Relaxed structures: Al2PAs

In strained Al2PAs, one P atom in 7 was replaced by S or Ge. All runs used one cell of 28 atoms, in which the atoms and the lattice normal to the strained plane relaxed.

S substituting for P in Al2PAs (R3m), under +1.2% of biaxial strain in the (0001) plane ({111} on the underlying cubic axes), 1 in 7, relaxed in PBEsol (VASP):
{"group": "R3", "cell": {"a": 10.554, "c": 19.071}, "sites": [["Al", "3a", 0, 0, 0.0148], ["Al", "3a", 0, 0, 0.518], ["Al", "9b", 0.0461, 0.8089, 0.1858], ["Al", "9b", 0.0492, 0.803, 0.6819], ["Al", "9b", 0.1422, 0.4281, 0.5201], ["Al", "9b", 0.1443, 0.4293, 0.0149], ["As", "3a", 0, 0, 0.1429], ["As", "9b", 0.0469, 0.8109, 0.8096], ["As", "9b", 0.1432, 0.4283, 0.144], ["P", "9b", 0.0483, 0.8103, 0.3099], ["P", "9b", 0.1419, 0.4288, 0.644], ["S", "3a", 0, 0, 0.6438]]}

Ge substituting for P in Al2PAs (R3m), under +1.2% of biaxial strain in the (0001) plane ({111} on the underlying cubic axes), 1 in 7, spin-polarized, relaxed in PBEsol (VASP):
{"group": "R3", "cell": {"a": 10.554, "c": 19.219}, "sites": [["Al", "3a", 0, 0, 0.0148], ["Al", "3a", 0, 0, 0.5171], ["Al", "9b", 0.0472, 0.8101, 0.1877], ["Al", "9b", 0.0499, 0.8044, 0.6803], ["Al", "9b", 0.1404, 0.4294, 0.0146], ["Al", "9b", 0.1438, 0.4299, 0.5198], ["As", "3a", 0, 0, 0.1428], ["As", "9b", 0.0478, 0.8083, 0.8095], ["As", "9b", 0.1413, 0.4268, 0.1431], ["Ge", "3a", 0, 0, 0.6471], ["P", "9b", 0.0432, 0.8091, 0.311], ["P", "9b", 0.1434, 0.4322, 0.6433]]}
